Relaxed structures: RuCoPdNi

Biaxial strain was applied to RuCoPdNi in the (001) plane. Positive strain is tensile. Indices refer to the conventional cell of the ordered crystal (Pmmm). On the tetragonal axes of the simpler crystal in which Ru and Co aren't told apart, (001) is of the type {001}. The atoms and the rest of the lattice relaxed, so that the only stress is the imposed one.

RuCoPdNi (Pmmm), -3% biaxial strain in the (001) plane, spin-polarized, relaxed in PBE (VASP):
{"group": "Pmmm", "cell": {"a": 3.431, "b": 3.661, "c": 4.0}, "sites": [["Co", "1f", 0.5, 0.5, 0], ["Ni", "1d", 0.5, 0, 0.5], ["Pd", "1g", 0, 0.5, 0.5], ["Ru", "1a", 0, 0, 0]]}

RuCoPdNi (Pmmm), -1.5% biaxial strain in the (001) plane, spin-polarized, relaxed in PBE (VASP):
{"group": "Pmmm", "cell": {"a": 3.484, "b": 3.718, "c": 3.944}, "sites": [["Co", "1f", 0.5, 0.5, 0], ["Ni", "1d", 0.5, 0, 0.5], ["Pd", "1g", 0, 0.5, 0.5], ["Ru", "1a", 0, 0, 0]]}

RuCoPdNi (Pmmm), +1.5% biaxial strain in the (001) plane, spin-polarized, relaxed in PBE (VASP):
{"group": "Pmmm", "cell": {"a": 3.59, "b": 3.831, "c": 3.831}, "sites": [["Co", "1f", 0.5, 0.5, 0], ["Ni", "1d", 0.5, 0, 0.5], ["Pd", "1g", 0, 0.5, 0.5], ["Ru", "1a", 0, 0, 0]]}

RuCoPdNi (Pmmm), +3% biaxial strain in the (001) plane, spin-polarized, relaxed in PBE (VASP):
{"group": "Pmmm", "cell": {"a": 3.644, "b": 3.773, "c": 3.888}, "sites": [["Co", "1d", 0.5, 0, 0.5], ["Ni", "1f", 0.5, 0.5, 0], ["Pd", "1g", 0, 0.5, 0.5], ["Ru", "1a", 0, 0, 0]]}

RuCoPdNi (Pmmm), +3% biaxial strain in the (001) plane, other dimensions held, spin-polarized, relaxed in PBE (VASP):
{"group": "Pmmm", "cell": {"a": 3.644, "b": 3.888, "c": 3.888}, "sites": [["Co", "1f", 0.5, 0.5, 0], ["Ni", "1d", 0.5, 0, 0.5], ["Pd", "1g", 0, 0.5, 0.5], ["Ru", "1a", 0, 0, 0]]}
